Magnetic moments of VHfF7 (P21)

The starting structure is that of TmHfF7 (P21), with Tm replaced by V.

Method
VASP relaxed the atoms and the lattice in PBE+U, with PBE PAW potentials (F, V_pv, Hf_pv), a 520 eV cutoff, Gaussian smearing of 0.05 eV, U = 3.25 eV on V d and 4×4×3 k-points along the computed cell's own vectors. r2SCAN was run once at that geometry, with no U, from the same starting spins. The spins are collinear and spin–orbit coupling is left out, so no moment has an orbital part. An atom's moment is the part within a sphere round it, so the atoms' moments needn't add up to the cell's. In a test, such moments on V to Ni lay typically 0.2 to 0.4 μB from measured ordered moments. In a test, a search of spin orders like the one below ended with antiparallel spins for three in four known antiferromagnets, and with parallel ones for seven in eight ferromagnets.

Computing times, on virtual CPUs of a shared Intel Xeon server
Method | k-points | Work | Runs | Total CPU time
PBE+U (VASP) | 4×4×3 | 1 cell of 18 atoms, relaxed | 4 | 1.7 h
r2SCAN (VASP) | 4×4×3 | 1 cell of 18 atoms, fixed geometry | 1 | 64 min
A total includes any relaxation, mostly from another method's geometry, and further runs for band edges, spin states, other properties or references, whose cells and meshes can differ.

The atoms moved far, or the cell changed much in shape, as it relaxed. So its bonds may not be those of the starting structure. The PBE+U formation energy is against the pure elements, each relaxed by the same method but with no U on V. It includes the fitted corrections of Wang et al. (2021) that the Materials Project uses: −0.462 eV for each F and −1.700 eV for each V. In a test on known compounds, such values lay typically 0.05 eV per atom from measured enthalpies, and over 0.18 in one case of ten. It doesn't show whether the crystal is stable against other compounds.

Results
Property | Method and value
Net spin moment of the 18-atom cell | PBE+U gives 4.00 μB, r2SCAN gives 4.00 μB
Formation energy | PBE+U gives −3.696 eV/atom
Volume | PBE+U gives 14.69 Å³ per atom

In PBE+U the state given has parallel spins, and a gap at the computed k-points. Its spins started with sizes of 3 μB on V. The crystal was first relaxed from a start with parallel spins, and one other pattern of signs was then tried at that geometry. The first state is the one given. The other had antiparallel spins that cancel, and lay 3 meV per atom of V above it. So small a difference leaves the true order open. The relaxation kept the symmetry of the atoms and their starting spins. Any distortions of under 0.02 Å were then averaged out.

Structure
The crystal is monoclinic, P21 (No. 4), with a = 5.461 Å, b = 5.312 Å, c = 9.194 Å, β = 97.6°. These and the sites are of the conventional cell, and the computed one has 18 atoms.

Element | Site | Position | Spin moment in PBE+U (μB) | Spin moment in r2SCAN (μB)
F | 2a | 0.4210, 0.1315, 0.4797 | 0.00 | 0.00
F | 2a | 0.0930, 0.0349, 0.2515 | 0.00 | 0.00
F | 2a | 0.0800, 0.5579, 0.2744 | 0.00 | 0.00
F | 2a | 0.4642, 0.0326, 0.7470 | 0.00 | 0.00
F | 2a | 0.7833, 0.3074, 0.0312 | 0.00 | 0.00
F | 2a | 0.1346, 0.7651, 0.5290 | 0.00 | 0.00
F | 2a | 0.4188, 0.4970, 0.7550 | 0.00 | 0.00
V | 2a | 0.3473, 0.8062, 0.3666 | 1.90 | 1.87
Hf | 2a | 0.8159, 0.2910, 0.2394 | 0.00 | 0.00